Magnetic moments of LuMo3Fe5Ni4 (Cm)

The starting structure is that of TbMo3Fe9 (Imm2), with the Fe on one of its sites replaced by Ni, and Tb replaced by Lu.

Method
VASP relaxed the atoms and the lattice in PBE, with PBE PAW potentials (Fe_pv, Ni_pv, Mo_pv, Lu_3), a 520 eV cutoff, Gaussian smearing of 0.1 eV and 4×4×4 k-points along the computed cell's own vectors. The spins are collinear and spin–orbit coupling is left out, so no moment has an orbital part. An atom's moment is the part within a sphere round it, so the atoms' moments needn't add up to the cell's. In a test, such moments on V to Ni lay typically 0.2 to 0.4 μB from measured ordered moments. In a test, a search of spin orders like the one below ended with antiparallel spins for three in four known antiferromagnets, and with parallel ones for seven in eight ferromagnets.

Computing times, on virtual CPUs of a shared Intel Xeon server
Method | k-points | Work | Runs | Total CPU time
PBE (VASP) | 4×4×4 | 1 cell of 26 atoms, relaxed | 9 | 16 h
A total includes any relaxation, mostly from another method's geometry, and further runs for band edges, spin states, other properties or references, whose cells and meshes can differ.

The relaxed crystal lies within 0.1 Å of the higher symmetry Imm2. In a test of crystals so near a higher symmetry, about one in twenty had stopped over 1 meV per atom short of its minimum. The PBE formation energy is against the pure elements, each relaxed by the same method, and has no fitted corrections. In a test on known compounds, such values lay typically 0.05 eV per atom from measured enthalpies, and over 0.18 in one case of ten. It doesn't show whether the crystal is stable against other compounds.

Structure
The crystal is monoclinic (Cm). Its 26-atom cell in JSON:
{"lattice_angstrom": [[2.3805, -4.2282, -4.2246], [-2.3805, -4.2282, 4.2246], [-7.1848, -4.2282, -4.2491]], "species": ["Fe", "Fe", "Fe", "Fe", "Fe", "Fe", "Fe", "Fe", "Fe", "Fe", "Ni", "Ni", "Ni", "Ni", "Ni", "Ni", "Ni", "Ni", "Mo", "Mo", "Mo", "Mo", "Mo", "Mo", "Lu", "Lu"], "fractional": [[0.3483, 0.7989, 0.8528], [0.1478, 0.2004, 0.6518], [0.0302, 0.7767, 0.7522], [0.4711, 0.2176, 0.7522], [0.8185, 0.3647, 0.8168], [0.8483, 0.7989, 0.3528], [0.6478, 0.2004, 0.1518], [0.5302, 0.7767, 0.2522], [0.9711, 0.2176, 0.2522], [0.3185, 0.3647, 0.3168], [0.5051, 0.0002, 0.9997], [0.7503, 0.9989, 0.7506], [0.0001, 0.4952, 0.9997], [0.2506, 0.4991, 0.7506], [0.0051, 0.0002, 0.4997], [0.2503, 0.9989, 0.2506], [0.5001, 0.4952, 0.4997], [0.7506, 0.4991, 0.2506], [0.6797, 0.6453, 0.675], [0.8628, 0.3552, 0.5016], [0.1432, 0.6355, 0.5016], [0.1797, 0.6453, 0.175], [0.3628, 0.3552, 0.0016], [0.6432, 0.6355, 0.0016], [0.9924, 0.0123, 0.9954], [0.4924, 0.0123, 0.4954]]}

Spin moments in μB, in the same order of atoms:
PBE: 2.21 2.24 1.76 1.76 2.19 −2.21 −2.24 −1.76 −1.76 −2.19 0.02 0.16 0.02 0.16 −0.02 −0.16 −0.02 −0.16 −0.15 −0.03 −0.03 0.15 0.03 0.03 −0.02 0.02

Results
Net spin moment of the 26-atom cell: PBE gives 0.00 μB
Formation energy: PBE gives −0.056 eV/atom
Volume: PBE gives 13.16 Å³ per atom

In PBE the state given has antiparallel spins that cancel, and no gap or one of under 0.1 eV. Its spins started with sizes of 3 μB on Fe. The cell was doubled to hold this order. The crystal was first relaxed from a start with parallel spins, and two other patterns of signs were then tried at that geometry. The lower lay 3 meV per atom of Fe below the first state, so it was relaxed in its turn and is the one given. The first had antiparallel spins that don't cancel, with a net moment of 21.15 μB for this cell. So small a difference leaves the true order open. The relaxation kept the symmetry of the atoms and their starting spins. Any distortions of under 0.02 Å were then averaged out. The crystal started in the space group Imm2 and ended in Cm. That change may belong to this one state at 0 K, and need not be seen in a sample.